Relaxed structures: Cd2AsCl

Superlattices of Cd2AsCl and Cd2BiCl were built with (0001) interfaces. Each has n planes of As and then n of Bi, and n was varied. Indices refer to the conventional cell of the ordered crystal (P3m1). Each stands free: its atoms and lattice relaxed, so the two kinds of layer share one in-plane lattice. The two pure crystals are given unstrained, in the same structure.

Cd4BiAsCl2 (P3m1), 2 + 2 superlattice, unstable to distortion according to a learned potential, relaxed in PBE (GPAW):
{"group": "P3m1", "cell": {"a": 4.661, "c": 28.425}, "sites": [["As", "1a", 0, 0, 0.7334], ["As", "1a", 0, 0, 0.9721], ["Bi", "1a", 0, 0, 0.2154], ["Bi", "1a", 0, 0, 0.4777], ["Cd", "1a", 0, 0, 0.1158], ["Cd", "1a", 0, 0, 0.3781], ["Cd", "1a", 0, 0, 0.6434], ["Cd", "1a", 0, 0, 0.8818], ["Cd", "1c", "2/3", "1/3", 0.2412], ["Cd", "1c", "2/3", "1/3", 0.5037], ["Cd", "1c", "2/3", "1/3", 0.7392], ["Cd", "1c", "2/3", "1/3", 0.9763], ["Cl", "1c", "2/3", "1/3", 0.084], ["Cl", "1c", "2/3", "1/3", 0.3417], ["Cl", "1c", "2/3", "1/3", 0.603], ["Cl", "1c", "2/3", "1/3", 0.845]]}
